Relaxed structures: SrIn2P2

One point defect at a time was put into SrIn2P2: P vacancy; In-on-Sr antisite; Li interstitial. The perfect cell has 30 atoms. Its lattice was held, and the atoms relaxed.

A neutral P vacancy in SrIn2P2 (P63/mmc), 30-atom cell, spin-polarized, relaxed in PBE (Quantum ESPRESSO):
{"group": "P31m", "cell": {"a": 7.195, "c": 18.02}, "sites": [["In", "1a", 0, 0, 0.6712], ["In", "1a", 0, 0, 0.8284], ["In", "2b", "1/3", "2/3", 0.6697], ["In", "2b", "1/3", "2/3", 0.8274], ["In", "3c", 0, 0.2974, 0.333], ["In", "3c", 0, 0.3275, 0.1746], ["P", "1a", 0, 0, 0.1051], ["P", "2b", "1/3", "2/3", 0.1114], ["P", "2b", "1/3", "2/3", 0.3883], ["P", "3c", 0, 0.3305, 0.605], ["P", "3c", 0, 0.3339, 0.891], ["Sr", "3c", 0, 0.6554, 0.4978], ["Sr", "3c", 0, 0.6653, 0.0018]]}

A neutral In-on-Sr antisite in SrIn2P2 (P63/mmc), 30-atom cell, spin-polarized, relaxed in PBE (Quantum ESPRESSO):
{"group": "P-31m", "cell": {"a": 7.195, "c": 18.02}, "sites": [["In", "1b", 0, 0, 0.5], ["In", "6k", 0, 0.3339, 0.8277], ["In", "6k", 0, 0.3343, 0.6704], ["P", "6k", 0, 0.3269, 0.3934], ["P", "6k", 0, 0.3332, 0.1083], ["Sr", "1a", 0, 0, 0], ["Sr", "2c", "1/3", "2/3", 0], ["Sr", "2d", "1/3", "2/3", 0.5]]}

A neutral Li interstitial in SrIn2P2 (P63/mmc), 30-atom cell, spin-polarized, relaxed in PBE (Quantum ESPRESSO):
{"group": "P-62m", "cell": {"a": 7.195, "c": 18.02}, "sites": [["In", "2e", 0, 0, 0.0783], ["In", "4h", "1/3", "2/3", 0.0781], ["In", "6i", 0, 0.6515, 0.4201], ["Li", "1b", 0, 0, 0.5], ["P", "2e", 0, 0, 0.3614], ["P", "4h", "1/3", "2/3", 0.3556], ["P", "6i", 0, 0.6661, 0.1421], ["Sr", "6i", 0, 0.3316, 0.2477]]}
